Tetragonal V9Ru2Ni2Ge from first principles

The starting structure is that of Nb9Ni4Ge (I4/mcm), with Nb replaced by V, and the Ni on one of its sites replaced by Ru.

Method
VASP relaxed the atoms and the lattice in PBE, with PBE PAW potentials (V_pv, Ni_pv, Ge_d, Ru_pv), a 520 eV cutoff, Gaussian smearing of 0.1 eV and 6×6×6 k-points along the computed cell's own vectors. The spins are collinear and spin–orbit coupling is left out, so no moment has an orbital part. An atom's moment is the part within a sphere round it, so the atoms' moments needn't add up to the cell's.

Computing times, on virtual CPUs of a shared server
Method | k-points | Work | Runs | Total CPU time
PBE (VASP) | 6×6×6 | 1 cell of 28 atoms, relaxed | 2 | 9.6 h
A total includes any relaxation, mostly from another method's geometry, and further runs for band edges, spin states, other properties or references, whose cells and meshes can differ.

The PBE formation energy is against the pure elements, each relaxed by the same method, and has no fitted corrections. In a test on known compounds, such values lay typically 0.05 eV per atom from measured enthalpies, and over 0.18 in one case of ten. It doesn't show whether the crystal is stable against other compounds.

Structure
The crystal is tetragonal (I4/mcm). Its 28-atom cell in fractional coordinates:
a, b, c = 4.801, 9.14, 9.14 Å; α, β, γ = 93.96°, 105.23°, 74.77°
V 0.25 0.5 0.5
V 0.75 0.5 0.5
V 0.2074 0.2257 0.6405
V 0.7926 0.7743 0.3595
V 0.2926 0.6405 0.2257
V 0.7074 0.3595 0.7743
V 0.4331 0.3595 0.2257
V 0.5669 0.6405 0.7743
V 0.9331 0.7743 0.6405
V 0.0669 0.2257 0.3595
V 0.4178 0.9161 0.7517
V 0.5822 0.0839 0.2483
V 0.0822 0.7517 0.9161
V 0.9178 0.2483 0.0839
V 0.3339 0.2483 0.9161
V 0.6661 0.7517 0.0839
V 0.8339 0.0839 0.7517
V 0.1661 0.9161 0.2483
Ni 0.5 0 0.5
Ni 0 0 0.5
Ni 0.5 0.5 0
Ni 0 0.5 0
Ge 0.75 0 0
Ge 0.25 0 0
Ru 0.8716 0.5 0.2432
Ru 0.1284 0.5 0.7568
Ru 0.6284 0.2432 0.5
Ru 0.3716 0.7568 0.5

Spin moments in μB, in the same order of atoms:
PBE: 0.00 0.00 0.00 0.00 0.00 0.00 0.00 0.00 0.00 0.00 0.00 0.00 0.00 0.00 0.00 0.00 0.00 0.00 0.00 0.00 0.00 0.00 0.00 0.00 0.00 0.00 0.00 0.00

Results
Property | Method and value
Net spin moment of the 28-atom cell | PBE gives 0.00 μB
Formation energy | PBE gives −0.197 eV/atom
Volume | PBE gives 13.34 Å³ per atom

In PBE the state given has no atom with a moment of 0.1 μB or more, and no gap or one of under 0.1 eV. Its spins started with sizes of 2.5 μB on V and 1.5 μB on Ni. The crystal was relaxed from a start with parallel spins. No antiparallel start was tried, and one might keep its moments. The relaxation kept the symmetry of the atoms and their starting spins. Any distortions of under 0.02 Å were then averaged out.